Relaxed structures: BiCrS2Br2

A uniaxial stress strained BiCrS2Br2 along [010]. Positive strain is tensile. Indices refer to the conventional cell of the ordered crystal (Pmm2). The atoms and the rest of the lattice relaxed, so that the only stress is the imposed one.

BiCrS2Br2 (Pmm2), +1.2% uniaxial strain along [010], spin-polarized, relaxed in rev-vdW-DF2 (VASP):
{"group": "Pmm2", "cell": {"a": 3.747, "b": 5.235, "c": 8.171}, "sites": [["Bi", "1b", 0, 0.5, 0.1383], ["Br", "1a", 0, 0, 0.6521], ["Br", "1d", 0.5, 0.5, 0.411], ["Cr", "1c", 0.5, 0, 0.8612], ["S", "1a", 0, 0, 0.0459], ["S", "1d", 0.5, 0.5, 0.8915]]}

BiCrS2Br2 (Pmm2), +2.4% uniaxial strain along [010], spin-polarized, relaxed in rev-vdW-DF2 (VASP):
{"group": "Pmm2", "cell": {"a": 3.742, "b": 5.298, "c": 8.096}, "sites": [["Bi", "1b", 0, 0.5, 0.1366], ["Br", "1a", 0, 0, 0.6512], ["Br", "1d", 0.5, 0.5, 0.4121], ["Cr", "1c", 0.5, 0, 0.8622], ["S", "1a", 0, 0, 0.0495], ["S", "1d", 0.5, 0.5, 0.8884]]}

BiCrS2Br2 (Pmm2), +3.6% uniaxial strain along [010], spin-polarized, relaxed in rev-vdW-DF2 (VASP):
{"group": "Pmm2", "cell": {"a": 3.737, "b": 5.36, "c": 8.028}, "sites": [["Bi", "1b", 0, 0.5, 0.1348], ["Br", "1a", 0, 0, 0.6506], ["Br", "1d", 0.5, 0.5, 0.4129], ["Cr", "1c", 0.5, 0, 0.8634], ["S", "1a", 0, 0, 0.0532], ["S", "1d", 0.5, 0.5, 0.8852]]}

BiCrS2Br2 (Pmm2), +3.6% uniaxial strain along [010], other dimensions held, spin-polarized, relaxed in rev-vdW-DF2 (VASP):
{"group": "Pmm2", "cell": {"a": 3.752, "b": 5.36, "c": 8.258}, "sites": [["Bi", "1b", 0, 0.5, 0.1326], ["Br", "1a", 0, 0, 0.6583], ["Br", "1d", 0.5, 0.5, 0.4036], ["Cr", "1c", 0.5, 0, 0.8657], ["S", "1a", 0, 0, 0.0497], ["S", "1d", 0.5, 0.5, 0.8901]]}
